Relaxed structures: MoCu

Films of MoCu with (110) faces were cut to different thicknesses. Each has the bulk's composition, and bare surfaces. Indices refer to the conventional cell of the ordered crystal (P4/mmm). On the cubic axes of the simpler crystal in which Cu and Mo aren't told apart, (110) is of the type {100}. The in-plane lattice was held at the bulk's, and all atoms relaxed.

MoCu (P4/mmm), relaxed in r2SCAN (our DFT code):
{"group": "P4/mmm", "cell": {"a": 2.57, "c": 4.11}, "sites": [["Cu", "1a", 0, 0, 0], ["Mo", "1d", 0.5, 0.5, 0.5]]}

MoCu (P4/mmm), relaxed in MS1 (VASP):
{"group": "P4/mmm", "cell": {"a": 2.586, "c": 4.027}, "sites": [["Cu", "1a", 0, 0, 0], ["Mo", "1d", 0.5, 0.5, 0.5]]}

MoCu (P4/mmm), relaxed in LDA (CP2K):
{"group": "P4/mmm", "cell": {"a": 2.548, "c": 4.04}, "sites": [["Cu", "1a", 0, 0, 0], ["Mo", "1d", 0.5, 0.5, 0.5]]}

The (110) surface of MoCu (P4/mmm), 3.6 Å film, relaxed in r2SCAN (our DFT code):
4
Lattice="4.1096 0 0 0 3.6339 0 0 0 14.8122" pbc="T T F"
Mo 2.055 0 6.602
Cu 0 1.817 6.589
Cu 0 0 8.223
Mo 2.055 1.817 8.211

The (110) surface of MoCu (P4/mmm), 3.6 Å film, relaxed in PBEsol (our DFT code):
4
Lattice="4.066 0 0 0 3.6227 0 0 0 14.8122" pbc="T T F"
Mo 2.033 0 6.6
Cu 0 1.811 6.582
Cu 0 0 8.23
Mo 2.033 1.811 8.212

The (110) surface of MoCu (P4/mmm), 3.6 Å film, relaxed in MS1 (VASP):
4
Lattice="4.0271 0 0 0 3.6568 0 0 0 14.8122" pbc="T T F"
Mo 2.014 0 6.594
Cu 0 1.828 6.569
Cu 0 0 8.243
Mo 2.014 1.828 8.218

The (110) surface of MoCu (P4/mmm), 3.6 Å film, relaxed in LDA (CP2K):
4
Lattice="4.0405 0 0 0 3.6041 0 0 0 14.8122" pbc="T T F"
Mo 2.02 0 6.6
Cu 0 1.802 6.584
Cu 0 0 8.228
Mo 2.02 1.802 8.212

The (110) surface of MoCu (P4/mmm), 5.4 Å film, relaxed in r2SCAN (our DFT code):
6
Lattice="4.1096 0 0 0 3.6339 0 0 0 16.6243" pbc="T T F"
Mo 2.055 0 6.588
Cu 0 1.817 6.597
Cu 0 0 8.312
Mo 2.055 1.817 8.312
Mo 2.055 0 10.036
Cu 0 1.817 10.027

The (110) surface of MoCu (P4/mmm), 5.4 Å film, relaxed in PBEsol (our DFT code):
6
Lattice="4.066 0 0 0 3.6227 0 0 0 16.6243" pbc="T T F"
Mo 2.033 0 6.587
Cu 0 1.811 6.591
Cu 0 0 8.312
Mo 2.033 1.811 8.312
Mo 2.033 0 10.038
Cu 0 1.811 10.034

The (110) surface of MoCu (P4/mmm), 5.4 Å film, relaxed in MS1 (VASP):
6
Lattice="4.0271 0 0 0 3.6568 0 0 0 16.6243" pbc="T T F"
Mo 2.014 0 6.561
Cu 0 1.828 6.593
Cu 0 0 8.312
Mo 2.014 1.828 8.312
Cu 0 1.828 10.031
Mo 2.014 0 10.064

The (110) surface of MoCu (P4/mmm), 5.4 Å film, relaxed in LDA (CP2K):
6
Lattice="4.0405 0 0 0 3.6041 0 0 0 16.6243" pbc="T T F"
Mo 2.02 0 6.584
Cu 0 1.802 6.602
Cu 0 0 8.312
Mo 2.02 1.802 8.312
Mo 2.02 0 10.04
Cu 0 1.802 10.023

The (110) surface of MoCu (P4/mmm), 7.2 Å film, relaxed in r2SCAN (our DFT code):
8
Lattice="4.1096 0 0 0 3.6339 0 0 0 18.4365" pbc="T T F"
Mo 2.055 0 6.544
Cu 0 1.817 6.591
Mo 2.055 1.817 8.193
Cu 0 0 8.347
Cu 0 1.817 10.089
Mo 2.055 0 10.244
Cu 0 0 11.845
Mo 2.055 1.817 11.893

The (110) surface of MoCu (P4/mmm), 7.2 Å film, relaxed in PBEsol (our DFT code):
8
Lattice="4.066 0 0 0 3.6227 0 0 0 18.4365" pbc="T T F"
Mo 2.033 0 6.554
Cu 0 1.811 6.592
Mo 2.033 1.811 8.205
Cu 0 0 8.349
Cu 0 1.811 10.087
Mo 2.033 0 10.231
Cu 0 0 11.845
Mo 2.033 1.811 11.882

The (110) surface of MoCu (P4/mmm), 7.2 Å film, relaxed in LDA (CP2K):
8
Lattice="4.0405 0 0 0 3.6041 0 0 0 18.4365" pbc="T T F"
Mo 2.02 0 6.563
Cu 0 1.802 6.606
Mo 2.02 1.802 8.212
Cu 0 0 8.356
Cu 0 1.802 10.081
Mo 2.02 0 10.224
Cu 0 0 11.831
Mo 2.02 1.802 11.874

The (110) surface of MoCu (P4/mmm), 9.1 Å film, relaxed in r2SCAN (our DFT code):
10
Lattice="4.1096 0 0 0 3.6339 0 0 0 20.2486" pbc="T T F"
Mo 2.055 0 6.581
Cu 0 1.817 6.604
Mo 2.055 1.817 8.25
Cu 0 0 8.343
Mo 2.055 0 10.124
Cu 0 1.817 10.124
Cu 0 0 11.906
Mo 2.055 1.817 11.999
Cu 0 1.817 13.644
Mo 2.055 0 13.668

The (110) surface of MoCu (P4/mmm), 9.1 Å film, relaxed in PBEsol (our DFT code):
10
Lattice="4.066 0 0 0 3.6227 0 0 0 20.2486" pbc="T T F"
Mo 2.033 0 6.589
Cu 0 1.811 6.604
Cu 0 0 8.345
Mo 2.033 1.811 8.258
Mo 2.033 0 10.124
Cu 0 1.811 10.124
Cu 0 0 11.903
Mo 2.033 1.811 11.991
Cu 0 1.811 13.645
Mo 2.033 0 13.66

The (110) surface of MoCu (P4/mmm), 9.1 Å film, relaxed in MS1 (VASP):
10
Lattice="4.0271 0 0 0 3.6568 0 0 0 20.2486" pbc="T T F"
Mo 2.014 0 6.555
Cu 0 1.828 6.588
Cu 0 0 8.331
Mo 2.014 1.828 8.253
Mo 2.014 0 10.124
Cu 0 1.828 10.124
Cu 0 0 11.918
Mo 2.014 1.828 11.996
Mo 2.014 0 13.694
Cu 0 1.828 13.66

The (110) surface of MoCu (P4/mmm), 9.1 Å film, relaxed in LDA (CP2K):
10
Lattice="4.0405 0 0 0 3.6041 0 0 0 20.2486" pbc="T T F"
Mo 2.02 0 6.593
Cu 0 1.802 6.624
Mo 2.02 1.802 8.267
Cu 0 0 8.356
Mo 2.02 0 10.124
Cu 0 1.802 10.124
Cu 0 0 11.893
Mo 2.02 1.802 11.981
Cu 0 1.802 13.625
Mo 2.02 0 13.656
